Computed properties of MgBeCu2F8 (P-1)

MgBeCu2F8 was derived from MgAgF4 (P21/c) by replacing Ag by Cu, then replacing 50% of the Mg by Be in an ordered pattern.

Structure relaxed by HSE06 in our DFT code. Relaxed separately: r2SCAN (our DFT code).

Computing times, on virtual CPUs of a shared AMD EPYC server
Method | k-points | One run
HSE06 (our DFT code) | 5×5×5 | 1.7 min on 4 CPUs
r2SCAN (our DFT code) | 5×5×5 | 1.9 min on 1 CPU
MS2 (VASP) | 5×5×5 | not given
r2SCAN+SOC (VASP) | 5×5×5 | not given
HISS (our DFT code) | 4×4×4 | 2.1 min on 2 CPUs
PBEsol+DMFT (w2dynamics) | 8×8×6 | not given
One run is the wall time to compute the 12-atom cell from scratch, at fixed geometry with those k-points, plus any analysis of its bands, orbitals and charges, which differs between methods. Semilocal runs correct the energies, forces and stresses of HISS (our DFT code) for a coarse k-mesh, and a single run's time leaves them out. DMFT's k-points and times are for primitive cells, which can have fewer atoms, and one run covers its bands and all the iterations of its loop.

A machine-learned potential finds that this structure, once disturbed, distorts and gains at least 26 meV per atom. Bulk MgBeCu2F8 was computed with parallel spins. At its relaxed geometry under PBEsol, the lower of two antiparallel starts ends within 15 meV per magnetic atom, so the true order is left open.

The crystal is triclinic (P-1). Its primitive cell in POSCAR format:
MgBeCu2F8
1.0
5.2492 0.1123 -0.2506
0.0953 4.5986 -0.009
-1.8043 -0.048 5.3011
F Be Mg Cu
8 1 1 2
Direct
0.2236 0.1946 0.4122
0.7764 0.8054 0.5878
0.8455 0.6937 0.1086
0.1545 0.3063 0.8914
0.3238 0.7123 0.6669
0.6762 0.2877 0.3331
0.6378 0.1834 0.8115
0.3622 0.8166 0.1885
0.5 0 0.5
0.5 0.5 0
0 0 0
0 0.5 0.5

At 0 K, HSE06 finds it unstable, with imaginary vibration at the zone centre (down to 270i cm⁻¹).

Property | HSE06 | r2SCAN
Band gap (eV) | 4.71 | 1.27
Formation energy (eV/atom) | −2.591 | −2.649
Spin moment per atom (μB) | 0.17 | 0.17
Volume per atom (Å³) | 10.49 | 10.21

In GPAW, PBEsol gives a band gap of 0.16 eV (while in our DFT code it gives 0.32 eV). The hybrid HISS in our DFT code disagrees on the band gap, giving 6.08 eV. BEEF-vdW in the program VASP disagrees on the volume per atom, giving 11.26 Å³. The Bethe-Salpeter method HSE06+BSE in the program VASP has no result, as its attraction between an electron and a hole came out nearly as large as the gap, or larger. Dynamical mean-field theory (PBEsol+DMFT in w2dynamics; U = 9.4 eV and J = 0.98 eV on Cu d; a static U of 12 eV on F p) describes the paramagnet at 600 K. Such results depend on U and J, and a gap is typically 0.6 eV off. The paramagnet is an insulator, whose states are 72% Cu d just below the gap and 95% just above. It has a gap of about 6.2 eV and unscreened d moments of up to 1.0 μB.